Relaxed structures: Au2CuSn4

One point defect at a time was put into Au2CuSn4: Sn vacancy (5-fold site); Cu-on-Sn antisite (5-fold site); Sn interstitial. The perfect cell has 28 atoms. Its lattice was held, and the atoms relaxed.

A neutral Sn vacancy (5-fold site) in Au2CuSn4 (C2/m), 28-atom cell, relaxed in r2SCAN:
27
Lattice="-3.8492 4.1859 5.9404 3.8492 4.1859 -5.9404 -8.9322 -4.1859 -5.77" pbc="T T T"
Sn -6.571 0 -7.254
Sn -0.269 2.114 -7.31
Au -4.807 2.122 -7.241
Cu 3.809 4.186 -5.912
Cu -8.898 0 -5.763
Cu -2.555 2.154 -5.822
Sn 1.524 4.186 -4.531
Au -6.626 0 -4.387
Sn -4.849 2.133 -4.41
Au -0.261 2.072 -4.438
Au -6.654 4.186 -4.428
Sn -2.241 0 -4.25
Sn -8.546 -2.111 -4.051
Sn -8.546 2.111 -4.051
Sn -2.158 4.186 -4.092
Sn -0.353 2.097 -1.655
Sn -0.353 6.274 -1.655
Sn -6.743 0 -1.615
Au -2.296 0 -1.468
Sn -4.118 2.072 -1.369
Au -2.306 4.186 -1.358
Sn -10.535 0 -1.346
Au -8.657 2.064 -1.3
Cu -6.404 2.032 0.119
Sn -2.266 4.186 1.44
Sn -8.699 2.053 1.53
Au -4.11 2.114 1.503

A neutral Sn vacancy (5-fold site) in Au2CuSn4 (C2/m), 28-atom cell, relaxed in PBEsol:
27
Lattice="-3.8165 4.1545 5.9059 3.8165 4.1545 -5.9059 -8.8714 -4.1545 -5.7463" pbc="T T T"
Sn -0.27 2.098 -7.276
Sn -6.535 0 -7.232
Au -4.764 2.094 -7.198
Cu 3.781 4.155 -5.883
Cu -2.538 2.13 -5.803
Cu -8.842 0 -5.74
Sn 1.504 4.155 -4.504
Au -6.588 0 -4.384
Sn -4.819 2.118 -4.384
Au -0.272 2.053 -4.426
Au -6.622 4.155 -4.396
Sn -2.249 0 -4.217
Sn -2.167 4.155 -4.071
Sn -8.509 -2.093 -4.028
Sn -8.509 2.093 -4.028
Sn -0.332 2.084 -1.661
Sn -0.332 6.225 -1.661
Sn -6.679 0 -1.627
Au -2.265 0 -1.453
Sn -4.086 2.057 -1.37
Sn -10.435 0 -1.328
Au -8.58 2.06 -1.292
Au -2.281 4.155 -1.342
Cu -6.355 2.025 0.103
Sn -2.249 4.155 1.448
Sn -8.636 2.036 1.522
Au -4.089 2.102 1.48

A neutral Cu-on-Sn antisite (5-fold site) in Au2CuSn4 (C2/m), 28-atom cell, relaxed in r2SCAN:
28
Lattice="-3.8492 4.1859 5.9404 3.8492 4.1859 -5.9404 -8.9322 -4.1859 -5.77" pbc="T T T"
Sn -6.623 0 -7.267
Au -4.77 2.046 -7.27
Sn -0.288 2.043 -7.328
Cu -2.538 2.088 -5.885
Cu -8.915 0 -5.774
Sn 1.541 4.186 -4.557
Au -0.252 2.079 -4.453
Au -6.637 0 -4.397
Sn -4.862 2.131 -4.419
Sn -2.235 0 -4.294
Au -6.673 4.186 -4.179
Sn -2.169 4.186 -4.174
Sn -8.567 -2.11 -4.077
Sn -8.567 2.11 -4.077
Sn -0.346 2.083 -1.677
Sn -0.346 6.289 -1.677
Sn -6.729 0 -1.626
Au -2.323 0 -1.475
Sn -4.137 2.143 -1.387
Cu -6.855 4.186 -1.387
Au -2.273 4.186 -1.389
Au -8.619 2.14 -1.329
Sn -10.418 0 -1.209
Cu -6.387 2.098 0.056
Cu -12.767 0 0.157
Sn -8.711 2.055 1.521
Au -4.101 2.107 1.487
Sn -2.266 4.186 1.477

A neutral Cu-on-Sn antisite (5-fold site) in Au2CuSn4 (C2/m), 28-atom cell, relaxed in PBEsol:
28
Lattice="-3.8165 4.1545 5.9059 3.8165 4.1545 -5.9059 -8.8714 -4.1545 -5.7463" pbc="T T T"
Sn -6.585 0 -7.252
Sn -0.307 2.003 -7.302
Au -4.718 2.009 -7.238
Cu -8.853 0 -5.761
Cu -2.525 2.074 -5.845
Sn 1.52 4.155 -4.533
Au -6.604 0 -4.391
Sn -4.838 2.115 -4.406
Au -0.261 2.058 -4.442
Sn -2.243 0 -4.249
Sn -8.537 -2.089 -4.061
Sn -8.537 2.089 -4.061
Au -6.646 4.155 -4.131
Sn -2.172 4.155 -4.144
Sn -0.333 2.059 -1.683
Sn -0.333 6.25 -1.683
Sn -6.665 0 -1.633
Au -2.318 0 -1.457
Sn -4.124 2.152 -1.396
Cu -6.737 4.155 -1.397
Au -2.242 4.155 -1.371
Au -8.534 2.146 -1.332
Sn -10.311 0 -1.174
Cu -12.67 0 0.145
Cu -6.341 2.08 0.061
Sn -8.655 2.039 1.5
Au -4.078 2.096 1.464
Sn -2.243 4.155 1.485

A neutral Sn interstitial in Au2CuSn4 (C2/m), 28-atom cell, relaxed in r2SCAN:
29
Lattice="-3.8492 4.1859 5.9404 3.8492 4.1859 -5.9404 -8.9322 -4.1859 -5.77" pbc="T T T"
Sn -6.752 0.174 -7.51
Sn -0.012 2.139 -7.171
Au -4.894 2.158 -7.242
Cu -2.544 2.194 -5.901
Cu -8.84 0.051 -5.767
Sn 1.49 4.228 -4.638
Sn -6.494 0.171 -4.49
Au -0.288 2.125 -4.454
Sn -4.705 2.427 -4.388
Au -6.809 4.136 -4.408
Sn -2.223 0.083 -4.261
Sn -8.835 2.209 -4.183
Sn -2.104 4.283 -4.2
Sn -8.799 -2.091 -4.128
Au -6.128 -1.959 -2.674
Sn -0.302 2.168 -1.721
Sn -0.337 6.352 -1.732
Sn -6.996 4.076 -1.569
Au -2.274 0.114 -1.531
Sn -6.961 0.297 -1.489
Au -9.019 2.162 -1.485
Sn -4.021 2.209 -1.444
Au -2.19 4.23 -1.429
Sn -10.587 -0.044 -1.328
Cu -0.058 0.086 -0.092
Cu -6.198 2.223 0.03
Sn -8.505 1.752 1.151
Sn -2.286 4.269 1.427
Au -4.045 2.196 1.472

A neutral Sn interstitial in Au2CuSn4 (C2/m), 28-atom cell, relaxed in PBEsol:
29
Lattice="-3.8165 4.1545 5.9059 3.8165 4.1545 -5.9059 -8.8714 -4.1545 -5.7463" pbc="T T T"
Sn -6.765 0.413 -7.634
Sn -0.03 2.133 -7.174
Au -4.823 2.26 -7.211
Cu -2.504 2.207 -5.901
Cu -8.765 0.076 -5.753
Sn -6.349 0.01 -4.694
Sn 1.441 4.113 -4.675
Au -0.285 2.009 -4.449
Sn -4.672 2.324 -4.375
Au -6.79 4.028 -4.328
Sn -2.25 0.058 -4.236
Sn -2.008 4.193 -4.16
Sn -8.729 -2.082 -4.124
Sn -8.748 2.119 -4.013
Au -6.118 -1.886 -2.688
Sn -6.981 0.448 -1.656
Sn -0.253 2.154 -1.714
Sn -0.377 6.333 -1.713
Au -2.252 0.152 -1.531
Sn -6.92 4.077 -1.523
Sn -4.014 2.213 -1.43
Au -2.165 4.197 -1.409
Sn -10.512 0.049 -1.284
Au -9.072 2.364 -1.268
Cu -0.065 0.038 -0.043
Cu -6.183 2.171 0.051
Sn -8.389 1.496 1.234
Sn -2.233 4.185 1.435
Au -4.01 2.158 1.462
